Magnetic moments of Co3TeO6 (P-1)

The starting structure is that of Mn3TeO6 (R-3), with Mn replaced by Co.

Method
VASP relaxed the atoms and the lattice in PBE+U, with PBE PAW potentials (O, Co, Te), a 520 eV cutoff, Gaussian smearing of 0.05 eV, U = 3.32 eV on Co d and 4×4×4 k-points along the computed cell's own vectors. r2SCAN was run once at that geometry, with no U, from the same starting spins. The spins are collinear and spin–orbit coupling is left out, so no moment has an orbital part. An atom's moment is the part within a sphere round it, so the atoms' moments needn't add up to the cell's. In a test, such moments on V to Ni lay typically 0.2 to 0.4 μB from measured ordered moments. In a test, a search of spin orders like the one below ended with antiparallel spins for three in four known antiferromagnets, and with parallel ones for seven in eight ferromagnets.

Computing times, on virtual CPUs of a shared server
Method | k-points | Work | Runs | Total CPU time
PBE+U (VASP) | 4×4×4 | 1 cell of 20 atoms, relaxed | 14 | 24 h
r2SCAN (VASP) | 4×4×4 | 1 cell of 20 atoms, fixed geometry | 1 | 6.1 h
A total includes any relaxation, mostly from another method's geometry, and further runs for band edges, spin states, other properties or references, whose cells and meshes can differ.

The relaxed crystal lies within 0.1 Å of the higher symmetry R-3. In a test of crystals so near a higher symmetry, about one in twenty had stopped over 1 meV per atom short of its minimum. The PBE+U formation energy is against the pure elements, each relaxed by the same method but with no U on Co. It includes the fitted corrections of Wang et al. (2021) that the Materials Project uses: −0.687 eV for each O and −1.638 eV for each Co. In a test on known compounds, such values lay typically 0.05 eV per atom from measured enthalpies, and over 0.18 in one case of ten. It doesn't show whether the crystal is stable against other compounds.

Results
Net spin moment of the 20-atom cell: PBE+U gives 0.00 μB, r2SCAN gives 0.00 μB
Formation energy: PBE+U gives −1.424 eV/atom
Volume: PBE+U gives 11.54 Å³ per atom

In PBE+U the state given has antiparallel spins that cancel, and a gap at the computed k-points. Its spins started with sizes of 0.6 μB on Co. The crystal was first relaxed from a start with parallel spins, and two other patterns of signs were then tried at that geometry. The lower lay 15 meV per atom of Co below the first state, so it was relaxed in its turn and is the one given. The first had parallel spins, with a net moment of 18.00 μB for this cell. An order that wasn't tried may lie lower. The relaxation kept the symmetry of the atoms and their starting spins. Any distortions of under 0.02 Å were then averaged out. The crystal started in the space group R-3 and ended in P-1. That change may belong to this one state at 0 K, and need not be seen in a sample.

Structure
The crystal is triclinic (P-1). Its 20-atom cell in fractional coordinates:
a, b, c = 6.124, 6.129, 6.15 Å; α, β, γ = 89.75°, 90.02°, 89.75°
O 0.953 0.0899 0.3023
O 0.3033 0.9519 0.091
O 0.0906 0.3032 0.9533
O 0.047 0.9101 0.6977
O 0.6967 0.0481 0.909
O 0.9094 0.6968 0.0467
O 0.1963 0.5761 0.4336
O 0.433 0.1971 0.5743
O 0.4262 0.5665 0.8024
O 0.567 0.8029 0.4257
O 0.8037 0.4239 0.5664
O 0.5738 0.4335 0.1976
Co 0.5661 0.7429 0.0515
Co 0.7446 0.0524 0.5662
Co 0.9479 0.4333 0.2562
Co 0.2554 0.9476 0.4338
Co 0.4339 0.2571 0.9485
Co 0.0521 0.5667 0.7438
Te 0.5 0.5 0.5
Te 0 0 0

Spin moments in μB, in the same order of atoms:
PBE+U: 0.03 −0.03 −0.02 −0.03 0.03 0.02 −0.03 −0.01 −0.03 0.01 0.03 0.03 2.72 2.72 2.72 −2.72 −2.72 −2.72 0.00 0.00
r2SCAN: 0.04 −0.04 −0.03 −0.04 0.04 0.03 −0.04 −0.01 −0.04 0.01 0.04 0.04 2.68 2.68 2.67 −2.68 −2.68 −2.67 0.00 0.00